Al3B4P5As2 (Imm2)

The starting structure is that of BP (F-43m), with 2/7 of the P replaced by As and 3/7 of the B replaced by Al in one ordered arrangement.

Method
r2SCAN: meta-GGA DFT (VASP), gave the structure
HSE06: hybrid DFT (VASP), at the r2SCAN geometry
PBEsol: plane-wave DFT (VASP), relaxed for itself
PET-OMAD-S+D3(BJ): machine-learned potential, relaxed for itself

Computing times, on virtual CPUs of a shared Intel Xeon server
Method | k-points | One run
r2SCAN (VASP) | 7×7×7 | 4.4 min on 4 CPUs
PBEsol (VASP) | 7×7×7 | 3.7 min on 2 CPUs
rMS-RPBEl (VASP) | 7×7×7 | 3.7 min on 6 CPUs
HSE06 (VASP) | 4×4×4 | 12 min on 16 CPUs
PET-OMAD-S+D3(BJ) | n/a | under 1 s on 1 CPU
One run is the wall time to compute the 14-atom cell from scratch, at fixed geometry with those k-points, plus any analysis of its bands, orbitals and charges, which differs between methods.

The formation energy's elemental references include orthorhombic P.

Structure
The crystal is orthorhombic (Imm2). Its primitive cell in extended XYZ format, in Å:
14
Lattice="0 0 -3.4995 3.4904 0 0 -1.7452 -18.0366 -1.7498" pbc="T T T"
B 1.745 -17.519 -1.75
B 0 -10.799 -3.5
B 1.745 -12.98 -1.75
B 0 -15.151 -3.5
Al 1.745 -2.263 -1.75
Al 0 -5.233 -3.5
Al 1.745 -8.203 -1.75
P 1.745 -3.743 -3.5
P 0 -6.716 -1.75
P 1.745 -9.714 -3.5
P 0 -11.891 -1.75
P 1.745 -14.072 -3.5
As 0 -16.34 -1.75
As 0 -0.65 -1.75

Properties
Property | Method and value
Band gap (eV) | r2SCAN gives 0.05, HSE06 gives 0.58, PBEsol gives 0.00
Formation energy (eV/atom) | r2SCAN gives −0.311, PBEsol gives −0.210, PET-OMAD-S+D3(BJ) gives −0.207
Volume per atom (Å³) | r2SCAN gives 15.74, PBEsol gives 15.61, PET-OMAD-S+D3(BJ) gives 15.20
Bulk modulus (GPa) | PET-OMAD-S+D3(BJ) gives 119

The r2SCAN gap is so narrow that the bands may be crossed or inverted.

Stability
At 0 K, PET-OMAD-S+D3(BJ) finds no imaginary vibration in a supercell of 56 atoms.